Relaxed structures: Ba2ZrTiO6

A uniaxial stress strained Ba2ZrTiO6 along [110]. Positive strain is tensile. The atoms and the rest of the lattice relaxed, so that the only stress is the imposed one.

Ba2ZrTiO6 (P4/mmm), -2% uniaxial strain along [110], relaxed in PBE (VASP):
{"group": "Cmmm", "cell": {"a": 5.756, "b": 5.902, "c": 8.275}, "sites": [["Ba", "4l", 0, 0.5, 0.2394], ["O", "4e", 0.25, 0.25, 0], ["O", "4f", 0.25, 0.25, 0.5], ["O", "4k", 0, 0, 0.2383], ["Ti", "2a", 0, 0, 0], ["Zr", "2d", 0, 0, 0.5]]}

Ba2ZrTiO6 (P4/mmm), -1% uniaxial strain along [110], relaxed in PBE (VASP):
{"group": "Cmmm", "cell": {"a": 5.814, "b": 5.887, "c": 8.254}, "sites": [["Ba", "4l", 0, 0.5, 0.2394], ["O", "4e", 0.25, 0.25, 0], ["O", "4f", 0.25, 0.25, 0.5], ["O", "4k", 0, 0, 0.2383], ["Ti", "2a", 0, 0, 0], ["Zr", "2d", 0, 0, 0.5]]}

Ba2ZrTiO6 (P4/mmm), +1% uniaxial strain along [110], relaxed in PBE (VASP):
{"group": "Cmmm", "cell": {"a": 5.86, "b": 5.932, "c": 8.216}, "sites": [["Ba", "4l", 0, 0.5, 0.2393], ["O", "4e", 0.25, 0.25, 0], ["O", "4f", 0.25, 0.25, 0.5], ["O", "4k", 0, 0, 0.2383], ["Ti", "2a", 0, 0, 0], ["Zr", "2d", 0, 0, 0.5]]}

Ba2ZrTiO6 (P4/mmm), +2% uniaxial strain along [110], relaxed in PBE (VASP):
{"group": "Cmmm", "cell": {"a": 5.847, "b": 5.991, "c": 8.197}, "sites": [["Ba", "4l", 0, 0.5, 0.2393], ["O", "4e", 0.25, 0.25, 0], ["O", "4f", 0.25, 0.25, 0.5], ["O", "4k", 0, 0, 0.2383], ["Ti", "2a", 0, 0, 0], ["Zr", "2d", 0, 0, 0.5]]}

Ba2ZrTiO6 (P4/mmm), +2% uniaxial strain along [110], other dimensions held, relaxed in PBE (VASP):
{"group": "Cmmm", "cell": {"a": 5.873, "b": 5.991, "c": 8.235}, "sites": [["Ba", "4l", 0, 0.5, 0.2391], ["O", "4e", 0.25, 0.25, 0], ["O", "4f", 0.25, 0.25, 0.5], ["O", "4k", 0, 0, 0.2382], ["Ti", "2a", 0, 0, 0], ["Zr", "2d", 0, 0, 0.5]]}
